Relaxed structures: La2Co4SiGeN2

In La2Co4SiGeN2, the spins of the Co atoms were started parallel, alternating in sign from one plane of Co to the next, or absent. Indices refer to the conventional cell of the ordered crystal (Amm2). The atoms, the lattice and the sizes of the moments relaxed in each state.

La2Co4SiGeN2 (Amm2), spins ferromagnetic, relaxed in PBEsol:
{"group": "Amm2", "cell": {"a": 6.779, "b": 3.778, "c": 10.782}, "sites": [["Co", "4c", 0.2004, 0, 0.8375], ["Co", "4c", 0.3109, 0, 0.1619], ["Ge", "2a", 0, 0, 0.2739], ["La", "2a", 0, 0, 0.5504], ["La", "2b", 0.5, 0, 0.4497], ["N", "4c", 0.2499, 0, 0.0005], ["Si", "2b", 0.5, 0, 0.7262]]}

La2Co4SiGeN2 (Amm2), spins ferromagnetic, relaxed in r2SCAN (doubtful):
{"group": "Amm2", "cell": {"a": 6.866, "b": 3.778, "c": 11.024}, "sites": [["Co", "4c", 0.1995, 0, 0.8342], ["Co", "4c", 0.3161, 0, 0.1653], ["Ge", "2a", 0, 0, 0.2719], ["La", "2a", 0, 0, 0.5489], ["La", "2b", 0.5, 0, 0.4517], ["N", "4c", 0.2494, 0, 0.0002], ["Si", "2b", 0.5, 0, 0.7282]]}

La2Co4SiGeN2 (Amm2), spins alternating (010) planes, relaxed in PBEsol:
{"group": "Amm2", "cell": {"a": 6.758, "b": 3.791, "c": 10.776}, "sites": [["Co", "4c", 0.2003, 0, 0.162], ["Co", "4c", 0.3109, 0, 0.8386], ["Ge", "2a", 0, 0, 0.7256], ["La", "2a", 0, 0, 0.4491], ["La", "2b", 0.5, 0, 0.551], ["N", "4c", 0.2497, 0, 0.9995], ["Si", "2b", 0.5, 0, 0.2742]]}

La2Co4SiGeN2 (Amm2), no spin, relaxed in PBEsol:
{"group": "Amm2", "cell": {"a": 6.76, "b": 3.79, "c": 10.776}, "sites": [["Co", "4c", 0.2003, 0, 0.838], ["Co", "4c", 0.3109, 0, 0.1614], ["Ge", "2a", 0, 0, 0.2743], ["La", "2a", 0, 0, 0.5509], ["La", "2b", 0.5, 0, 0.4491], ["N", "4c", 0.2497, 0, 0.0005], ["Si", "2b", 0.5, 0, 0.7259]]}

La2Co4SiGeN2 (Amm2), no spin, relaxed in r2SCAN:
{"group": "Amm2", "cell": {"a": 6.796, "b": 3.821, "c": 10.872}, "sites": [["Co", "4c", 0.2009, 0, 0.8382], ["Co", "4c", 0.3114, 0, 0.161], ["Ge", "2a", 0, 0, 0.2747], ["La", "2a", 0, 0, 0.5511], ["La", "2b", 0.5, 0, 0.4489], ["N", "4c", 0.2496, 0, 0.0006], ["Si", "2b", 0.5, 0, 0.7258]]}
